Relaxed structures: Ti3WCo2

Films of Ti3WCo2 were cut with (110) or (101) faces. Each has the bulk's composition, and bare surfaces. Indices refer to the conventional cell of the ordered crystal (P4/mmm). On the cubic axes of the simpler crystal in which Co and W aren't told apart, (110) is of the type {110} and (101) is of the type {310}. The in-plane lattice was held at the bulk's, and all atoms relaxed.

Ti3WCo2 (P4/mmm), relaxed in r2SCAN+rVV10:
{"group": "P4/mmm", "cell": {"a": 3.031, "c": 9.028}, "sites": [["Co", "2h", 0.5, 0.5, 0.1535], ["Ti", "1a", 0, 0, 0], ["Ti", "2g", 0, 0, 0.3226], ["W", "1d", 0.5, 0.5, 0.5]]}

The (110) surface of Ti3WCo2 (P4/mmm), 8.6 Å film, relaxed in r2SCAN:
24
Lattice="9.0533 0 0 0 4.2992 0 0 0 19.4192" pbc="T T F"
W 4.527 0 6.424
Ti 0 2.15 6.542
Ti 2.927 2.15 6.484
Ti 6.126 2.15 6.484
Co 1.433 0 6.781
Co 7.62 0 6.781
Ti 2.946 0 8.613
Ti 6.107 0 8.613
Co 1.411 2.15 8.613
W 4.527 2.15 8.604
Co 7.642 2.15 8.613
Ti 0 0 8.666
Co 1.411 0 10.806
W 4.527 0 10.815
Co 7.642 0 10.806
Ti 0 2.15 10.753
Ti 2.946 2.15 10.806
Ti 6.107 2.15 10.806
Co 1.433 2.15 12.639
Co 7.62 2.15 12.639
Ti 0 0 12.877
Ti 2.927 0 12.935
Ti 6.126 0 12.935
W 4.527 2.15 12.995

The (110) surface of Ti3WCo2 (P4/mmm), 8.6 Å film, relaxed in PBEsol:
24
Lattice="8.9671 0 0 0 4.2749 0 0 0 19.4192" pbc="T T F"
W 4.484 0 6.477
Ti 2.904 2.137 6.496
Ti 6.064 2.137 6.496
Ti 0 2.137 6.566
Co 1.421 0 6.783
Co 7.546 0 6.783
Ti 2.911 0 8.624
Ti 6.056 0 8.624
Co 1.399 2.137 8.61
W 4.484 2.137 8.614
Co 7.568 2.137 8.61
Ti 0 0 8.673
Ti 0 2.137 10.746
Co 1.399 0 10.809
W 4.484 0 10.806
Co 7.568 0 10.809
Ti 2.911 2.137 10.795
Ti 6.056 2.137 10.795
Co 1.421 2.137 12.636
Co 7.546 2.137 12.636
Ti 0 0 12.853
Ti 2.904 0 12.924
Ti 6.064 0 12.924
W 4.484 2.137 12.942

The (110) surface of Ti3WCo2 (P4/mmm), 8.6 Å film, relaxed in r2SCAN+rVV10:
24
Lattice="9.0276 0 0 0 4.2871 0 0 0 19.4192" pbc="T T F"
W 4.514 0 6.431
Ti 0 2.144 6.541
Ti 2.918 2.144 6.484
Ti 6.11 2.144 6.484
Co 1.431 0 6.785
Co 7.597 0 6.785
Ti 2.937 0 8.618
Ti 6.091 0 8.618
Co 1.408 2.144 8.618
W 4.514 2.144 8.606
Co 7.619 2.144 8.618
Ti 0 0 8.669
Co 1.408 0 10.802
W 4.514 0 10.813
Co 7.619 0 10.802
Ti 0 2.144 10.75
Ti 2.937 2.144 10.801
Ti 6.091 2.144 10.801
Co 1.431 2.144 12.634
Co 7.597 2.144 12.634
Ti 0 0 12.879
Ti 2.918 0 12.935
Ti 6.11 0 12.935
W 4.514 2.144 12.988

The (101) surface of Ti3WCo2 (P4/mmm), 11.5 Å film, relaxed in r2SCAN:
24
Lattice="9.55 0 0 0 3.04 0 0 0 23.584" pbc="T T F"
Ti 5.635 0 6.646
Co 0.651 1.52 6.905
W 3.73 1.52 7.338
Ti 8.513 0 7.526
Ti 1.79 0 8.379
Co 6.628 1.52 8.494
Ti 4.799 0 9.439
Co 9.339 1.52 9.402
W 2.84 1.52 10.337
Ti 7.572 0 10.37
Ti 0.835 0 11.271
Co 5.761 1.52 11.374
Co 8.436 1.52 12.21
Ti 3.812 0 12.313
Ti 6.626 0 13.214
W 1.808 1.52 13.247
Ti 9.398 0 14.145
Co 4.858 1.52 14.182
Co 7.57 1.52 15.09
Ti 2.857 0 15.206
Ti 5.684 0 16.058
W 0.918 1.52 16.246
Co 3.997 1.52 16.679
Ti 8.563 0 16.938

The (101) surface of Ti3WCo2 (P4/mmm), 11.5 Å film, relaxed in PBEsol:
24
Lattice="9.4629 0 0 0 3.0228 0 0 0 23.584" pbc="T T F"
Ti 5.585 0 6.67
Co 0.687 1.511 6.912
W 3.686 1.511 7.37
Ti 8.45 0 7.541
Ti 1.773 0 8.414
Co 6.579 1.511 8.482
Ti 4.773 0 9.45
Co 9.26 1.511 9.4
W 2.823 1.511 10.349
Ti 7.509 0 10.376
Ti 0.821 0 11.274
Co 5.709 1.511 11.374
Co 8.359 1.511 12.21
Ti 3.784 0 12.31
Ti 6.559 0 13.208
W 1.782 1.511 13.235
Ti 9.295 0 14.134
Co 4.808 1.511 14.184
Co 7.489 1.511 15.102
Ti 2.832 0 15.17
Ti 5.618 0 16.043
W 0.919 1.511 16.214
Co 3.918 1.511 16.672
Ti 8.483 0 16.914

The (101) surface of Ti3WCo2 (P4/mmm), 11.5 Å film, relaxed in r2SCAN+rVV10:
24
Lattice="9.523 0 0 0 3.0315 0 0 0 23.584" pbc="T T F"
Ti 5.622 0 6.652
Co 0.656 1.516 6.91
W 3.716 1.516 7.347
Ti 8.488 0 7.529
Ti 1.783 0 8.39
Co 6.61 1.516 8.503
Ti 4.787 0 9.443
Co 9.315 1.516 9.405
W 2.832 1.516 10.341
Ti 7.551 0 10.373
Ti 0.83 0 11.272
Co 5.744 1.516 11.374
Co 8.413 1.516 12.21
Ti 3.804 0 12.312
Ti 6.606 0 13.211
W 1.802 1.516 13.243
Ti 9.37 0 14.141
Co 4.842 1.516 14.179
Co 7.547 1.516 15.081
Ti 2.851 0 15.194
Ti 5.669 0 16.055
W 0.918 1.516 16.237
Co 3.978 1.516 16.674
Ti 8.535 0 16.932
